CuTi2Te4 (C2/m)

The starting structure is a calculated one from the Alexandria database (agm003462731).

We optimised the atoms and lattice with plane-wave r2SCAN, keeping the symmetry. For comparison we relaxed it with the hybrid HSE06, PBEsol and the hybrid HSEsol+SOC.

Computing times, on virtual CPUs of a shared AMD EPYC server
Method | k-points | One run
r2SCAN | 9×6×9 | 2.1 min on 1 CPU
PBEsol | 9×6×9 | 80 s on 1 CPU
r2SCAN+rVV10 | 9×6×9 | 67 s on 1 CPU
HSE06 | 7×5×7 | 43 s on 6 CPUs
HSEsol+SOC | 7×5×7 | 3.8 min on 16 CPUs
PBEsol+DMFT (w2dynamics) | 10×6×10 | not given
One run is the wall time to compute the 7-atom cell from scratch, at fixed geometry with those k-points, plus any analysis of its bands, orbitals and charges, which differs between methods. DMFT's k-points and times are for primitive cells, which can have fewer atoms, and one run covers its bands and all the iterations of its loop.

HSE06 tends to make a metal's bands too wide and its moments too large, so a GGA is often nearer to measurement. HSEsol+SOC tends to make a metal's bands too wide and its moments too large, so a GGA is often nearer to measurement. HSEsol is HSE06's screened hybrid on PBEsol in place of PBE. The density of states is a broadened average over interpolated bands, and can be 20% or more from the value at the Fermi level itself.

Formation energy (eV/atom): r2SCAN gives −0.632, HSE06 gives −0.654, PBEsol gives −0.558
Volume per atom (Å³): r2SCAN gives 24.24, HSE06 gives 24.06, PBEsol gives 22.75, HSEsol+SOC gives 23.08
Bulk modulus (GPa): r2SCAN gives 55, HSE06 gives 51, PBEsol gives 63
Density of states at E_F (states/eV per atom): r2SCAN gives 0.72, HSE06 gives 0.51, PBEsol gives 0.76, HSEsol+SOC gives 0.51
Shear modulus (GPa): r2SCAN gives 28, HSE06 gives 27, PBEsol gives 31
Debye temperature from elasticity (K): r2SCAN gives 237, HSE06 gives 233, PBEsol gives 245
Highest phonon at Γ (cm⁻¹): HSE06 gives 281, PBEsol gives 263

It has no band gap in r2SCAN, and the states at the Fermi level are mainly Ti d. It has none in HSE06 or HSEsol+SOC either. Dynamical mean-field theory (PBEsol+DMFT in w2dynamics; U = 3.7 eV and J = 0.57 eV on Ti d; a static U of 2 eV on Te p) describes the paramagnet at 600 K. Such results depend on U and J, and some true Mott insulators stay metals. The paramagnet is a Fermi liquid. It has a mass enhancement of 1.3 and no large unscreened d moment.

At 0 K, PBEsol finds no imaginary vibration at the zone centre.

The crystal is monoclinic, C2/m (No. 12), with a = 14.636 Å, b = 3.881 Å, c = 6.723 Å, β = 117.3°. Its sites are Ti 4i (0.2471, 0, 0.264); Cu 2a (0, 0, 0); Te 4i (0.1190, 0, 0.460), 4i (0.3755, 0, 0.046).